Crystal record: As4Se3Te3 (Cm)

This crystal was built from Sb4Se3Te3 (Cm) by replacing Sb by As.

How was it computed?
Structure relaxed by HSE06+D3 in the program VASP. Relaxed separately: r2SCAN+D3(BJ) (our DFT code).

Computing times, on virtual CPUs of a shared Intel Xeon server
Method | k-points | One run
HSE06+D3 (VASP) | 3×2×3 | not given
r2SCAN+D3(BJ) (our DFT code) | 7×4×7 | 4.3 min on 4 CPUs
HLE17 (VASP) | 7×4×7 | not given
GLLB-SC (GPAW) | 7×4×7 | not given
M06-HF (VASP) | 4×2×4 | not given
One run is the wall time to compute the 10-atom cell from scratch, at fixed geometry with those k-points, plus any analysis of its bands, orbitals and charges, which differs between methods. Semilocal runs correct the energies, forces and stresses of HSE06+D3 (VASP) for a coarse k-mesh, and a single run's time leaves them out.

Spin-orbit coupling is left out of the properties listed below, though the crystal holds Te. HSE06+D3 (VASP): In tests on layered crystals, this functional mostly had a layer's own lattice within 1%, but put the layers 2 to 3% too far apart. The HSE06+D3 k-mesh is coarse, which can put its gap about 0.1 eV off.

What does the calculation predict?
Property | Method and value
Band gap (eV) | HSE06+D3 gives 0.75, r2SCAN+D3(BJ) gives 0.50
Formation energy (eV/atom) | r2SCAN+D3(BJ) gives −0.056
Volume per atom (Å³) | HSE06+D3 gives 25.58, r2SCAN+D3(BJ) gives 25.83

M06-HF typically makes a semiconductor's gap 4.5 eV too wide. The hybrid M06-HF in the program VASP disagrees on the band gap, giving 4.23 eV. rVV10 in our DFT code disagrees on the band gap, giving 0.17 eV.

What is known of its stability?
At 0 K, the machine-learned potential PET-OMat-S+D3(BJ) finds no imaginary vibration in a supercell of 80 atoms.

Where are the atoms?
{"space_group": "Cm (No. 8)", "abc_angstrom": [19.69, 3.874, 6.759], "angles": [90, 97.18, 90], "sites": [["Se", "2a", 0.0898, 0, 0.708], ["Se", "2a", 0.2471, 0, 0.0893], ["Se", "2a", 0.591, 0, 0.1903], ["As", "2a", 0.0106, 0, 0.9951], ["As", "2a", 0.1856, 0, 0.3859], ["As", "2a", 0.4942, 0, 0.4984], ["As", "2a", 0.6685, 0, 0.9049], ["Te", "2a", 0.4215, 0, 0.8089], ["Te", "2a", 0.7613, 0, 0.5915], ["Te", "2a", 0.9178, 0, 0.2959]]}